Sn3Pb6Si5 (R3m)

Sn3Pb6Si5 was built from Sn3Ge6Si5 (R3m; itself made from Ge by substitution) by replacing Ge by Pb.

Method
r2SCAN: meta-GGA DFT (VASP), gave the structure
PBEsol: plane-wave DFT (VASP), relaxed for itself
PET-MAD-S 1.6: machine-learned potential, relaxed for itself
revTPSS: meta-GGA DFT (VASP), at the r2SCAN geometry

Computing times, on virtual CPUs of a shared Intel Xeon server
Method | k-points | One run
r2SCAN (VASP) | 9×9×9 | 9.4 min on 16 CPUs
PBEsol (VASP) | 9×9×9 | 4.7 min on 16 CPUs
OFR2 (VASP) | 9×9×9 | 7.7 min on 16 CPUs
revTPSS (VASP) | 9×9×9 | 39 min on 4 CPUs
HSE06 (VASP) | 5×5×5 | 3 h on 16 CPUs
PET-MAD-S 1.6 | n/a | under 1 s on 1 CPU
One run is the wall time to compute the 14-atom cell from scratch, at fixed geometry with those k-points, plus any analysis of its bands, orbitals and charges, which differs between methods.

A machine-learned potential finds that this structure, once disturbed, distorts and gains at least 66 meV per atom. The density of states is a broadened average over interpolated bands, and can be 20% or more from the value at the Fermi level itself.

Structure
The crystal is trigonal, R3m (No. 160, hexagonal axes), with a = 4.432 Å, c = 78.494 Å. Its sites are Si 3a (0, 0, 0.6840), 3a (0, 0, 0.7139), 3a (0, 0, 0.1435), 3a (0, 0, 0.8172), 3a (0, 0, 0.2492); Pb 3a (0, 0, 0.0060), 3a (0, 0, 0.4279), 3a (0, 0, 0.8515), 3a (0, 0, 0.5712), 3a (0, 0, 0.2830), 3a (0, 0, 0.9677); Sn 3a (0, 0, 0.3908), 3a (0, 0, 0.1103), 3a (0, 0, 0.5339).

Properties
Formation energy (eV/atom): r2SCAN gives 0.323, PBEsol gives 0.356, PET-MAD-S 1.6 gives 0.329
Volume per atom (Å³): r2SCAN gives 31.79, PBEsol gives 31.34, PET-MAD-S 1.6 gives 31.90
Density of states within 0.4 eV of E_F (states/eV per atom): r2SCAN gives 0.21, PBEsol gives 0.27, revTPSS gives 0.25

It has no band gap in r2SCAN.

Stability
At 0 K, PET-MAD-S 1.6 finds a vibration that is very soft or unstable. In r2SCAN it is unstable against its elements.